Relaxed structures: WMoS4

In WMoS4, every Mo atom was replaced by Nb, Re or Pt. Each began in the structure of WMoS4, and the atoms and the lattice relaxed within its symmetry.

WPtS4 (P-6m2), relaxed in PBE+D3(BJ) (GPAW):
{"group": "P-6m2", "cell": {"a": 3.243, "c": 11.879}, "sites": [["Pt", "1b", 0, 0, 0.5], ["S", "2g", 0, 0, 0.1301], ["S", "2h", "1/3", "2/3", 0.3711], ["W", "1c", "1/3", "2/3", 0]]}
